Orthorhombic MgLa3O from first principles

The starting structure is a calculated one from the Alexandria database (agm003130464).

Structure relaxed by r2SCAN in our DFT code. Relaxed separately: the hybrid HSE06 (our DFT code), PBEsol (our DFT code) and the machine-learned potential SevenNet-0.

Computing times, on virtual CPUs of a shared AMD EPYC server
Method | k-points | One run
r2SCAN (our DFT code) | 11×8×6 | 60 s on 1 CPU
r2SCAN (VASP) | 11×8×6 | not given
PBEsol (our DFT code) | 11×8×6 | 42 s on 1 CPU
MS0 (VASP) | 11×8×6 | not given
r2SCAN+rVV10 (VASP) | 11×8×6 | not given
HSE06 (our DFT code) | 9×7×5 | 38 s on 4 CPUs
HISS (our DFT code) | 9×7×5 | 43 s on 4 CPUs
SevenNet-0 | n/a | under 1 s on 1 CPU
One run is the wall time to compute the 5-atom cell from scratch, at fixed geometry with those k-points, plus any analysis of its bands, orbitals and charges, which differs between methods.

HSE06 tends to make a metal's bands too wide and its moments too large, so a GGA is often nearer to measurement. The density of states is a broadened average over interpolated bands, and can be 20% or more from the value at the Fermi level itself.

data_MgLa3O
_symmetry_space_group_name_H-M 'Pmmm'
_symmetry_Int_Tables_number 47
_cell_length_a 3.761
_cell_length_b 5.033
_cell_length_c 7.269
_cell_angle_alpha 90
_cell_angle_beta 90
_cell_angle_gamma 90
loop_
_atom_site_label
_atom_site_fract_x
_atom_site_fract_y
_atom_site_fract_z
O1 0 0.5 0
Mg1 0 0 0.5
La1 0 0 0
La2 0.5 0.5 0.2439

Property | r2SCAN | HSE06 | PBEsol | SevenNet-0
Formation energy (eV/atom) | −1.220 | −1.155 | −1.149 | −1.116
Volume per atom (Å³) | 27.52 | 27.62 | 26.28 | 27.25
Bulk modulus (GPa) | 44 | 47 | 47 | n/a
Density of states at E_F (states/eV per atom) | 0.95 | 0.71 | 1.03 | n/a
Shear modulus (GPa) | 25 | 27 | 25 | n/a
Debye temperature from elasticity (K) | 232 | 242 | 234 | n/a
Highest phonon at Γ (cm⁻¹) | n/a | 307 | 321 | 260

It has no band gap in r2SCAN, and the states at the Fermi level are mainly La d. It has none in HSE06 or HISS either.

At 0 K, PBEsol finds no imaginary vibration at the zone centre, though SevenNet-0 finds it unstable against strain.